Computed properties of Ca2Ru4B2Sn3Si (I4mm)

Ca2Ru4B2Sn3Si was derived from CaRu2BGe2 (P4/mmm) by replacing Ge by Si, then replacing 75% of the Si by Sn in an ordered pattern.

We optimised the atoms and lattice with plane-wave r2SCAN in our DFT code, keeping the symmetry. For comparison we relaxed it with the hybrid HSE06 (our DFT code), the machine-learned potential PET-OMat-S and LDA (our DFT code).

Computing times, on virtual CPUs of a shared AMD EPYC server
Method | k-points | One run
r2SCAN (our DFT code) | 6×6×6 | 91 s on 1 CPU
r2SCAN (GPAW) | 6×6×6 | not given
LDA (our DFT code) | 6×6×6 | 30 s on 1 CPU
HSE06 (our DFT code) | 6×6×6 | 78 s on 8 CPUs
PET-OMat-S | n/a | under 1 s on 1 CPU
One run is the wall time to compute the 12-atom cell from scratch, at fixed geometry with those k-points, plus any analysis of its bands, orbitals and charges, which differs between methods.

HSE06 tends to make a metal's bands too wide and its moments too large, so a GGA is often nearer to measurement. The density of states is a broadened average over interpolated bands, and can be 20% or more from the value at the Fermi level itself.

Formation energy (eV/atom): r2SCAN gives −0.422, HSE06 gives −0.495, PET-OMat-S gives −0.355, LDA gives −0.414
Volume per atom (Å³): r2SCAN gives 17.61, HSE06 gives 17.45, PET-OMat-S gives 17.86, LDA gives 16.84
Bulk modulus (GPa): PET-OMat-S gives 111
Density of states within 0.4 eV of E_F (states/eV per atom): r2SCAN gives 0.31, HSE06 gives 0.20, LDA gives 0.34

It has no band gap in r2SCAN. It has none in HSE06 either.

At 0 K, PET-OMat-S finds no imaginary vibration in a supercell of 48 atoms. Its r2SCAN energy of mixing from CaRu2BSi2 and CaRu2BSn2 in the P4/mmm structure is +6 meV/atom.

The crystal is tetragonal (I4mm). Its primitive cell in POSCAR format:
Ca2Ru4B2Sn3Si
1.0
-4.1945 4.1945 0
-4.1945 -4.1945 0
4.1945 0 6.0068
B Ca Sn Si Ru
2 2 3 1 4
Direct
0.2409 0.2409 0.4817
0.7409 0.7409 0.4817
0.9847 0.9847 0.9693
0.4847 0.4847 0.9693
0.1122 0.6122 0.2243
0.6219 0.1219 0.2437
0.3927 0.8927 0.7853
0.8721 0.3721 0.7443
0.5158 0.0158 0.525
0.0092 0.5092 0.525
0.0092 0.0158 0.525
0.5158 0.5092 0.525